Relaxed structures: Be3CdO4

In Be3CdO4, one Cd atom in 4 was replaced by Ag or In. All runs used one cell of 32 atoms, in which the atoms and the lattice relaxed.

Ag substituting for Cd in Be3CdO4 (Pm), 1 in 4, spin-polarized, relaxed in PBEsol (VASP):
32
Lattice="5.613 -4.5241 0.023 -5.613 -4.5241 0.023 0 -4.3871 -5.9256" pbc="T T T"
O 0 -3.829 -4.682
O -2.803 -8.357 -4.619
O 0 -8.38 -4.594
O 2.803 -8.357 -4.619
Be 0 -6.835 -4.258
Be 0 -11.337 -4.24
Be -2.806 -6.821 -4.243
Be 2.806 -6.821 -4.243
O -1.402 -10.633 -3.892
O 1.402 -10.633 -3.892
Be -1.397 -8.964 -3.856
Be 1.397 -8.964 -3.856
O -1.4 -6.115 -3.949
O 1.4 -6.115 -3.949
Be -1.401 -4.453 -3.919
Be 1.401 -4.453 -3.919
O -1.404 -3.805 -2.503
O 1.404 -3.805 -2.503
O -1.401 -8.307 -2.409
O 1.401 -8.307 -2.409
Be -4.203 -6.778 -2.141
Be 4.203 -6.778 -2.141
Be -1.41 -6.737 -2.098
Be 1.41 -6.737 -2.098
O -2.82 -6.397 -1.433
O 2.82 -6.397 -1.433
O 0 -6.339 -1.405
O 0 -1.919 -1.439
Cd 0 -8.874 -0.83
Cd -2.741 -4.327 -0.835
Cd 2.741 -4.327 -0.835
Ag 0 -4.24 -0.833

In substituting for Cd in Be3CdO4 (Pm), 1 in 4, relaxed in PBEsol (VASP):
32
Lattice="5.6523 -4.553 -0.0141 -5.6523 -4.553 -0.0141 0 -4.4629 -5.9683" pbc="T T T"
O -2.831 -8.417 -4.656
O 0 -8.42 -4.66
O 2.831 -8.417 -4.656
O 0 -3.863 -4.682
Be 0 -11.426 -4.332
Be -2.822 -6.871 -4.318
Be 0 -6.876 -4.307
Be 2.822 -6.871 -4.318
O -1.413 -10.721 -3.991
O 1.413 -10.721 -3.991
O -1.414 -6.16 -4.019
O 1.414 -6.16 -4.019
Be -1.411 -9.037 -3.922
Be 1.411 -9.037 -3.922
Be -1.418 -4.493 -3.941
Be 1.418 -4.493 -3.941
O -1.409 -8.406 -2.474
O 1.409 -8.406 -2.474
O -1.402 -3.855 -2.489
O 1.402 -3.855 -2.489
Be -4.226 -6.82 -2.207
Be -1.423 -6.846 -2.169
Be 1.423 -6.846 -2.169
Be 4.226 -6.82 -2.207
O -2.83 -6.464 -1.511
O 2.83 -6.464 -1.511
O 0 -6.422 -1.532
O 0 -1.953 -1.486
In 0 -4.365 -0.972
Cd 0 -8.985 -0.881
Cd -2.83 -4.395 -0.849
Cd 2.83 -4.395 -0.849
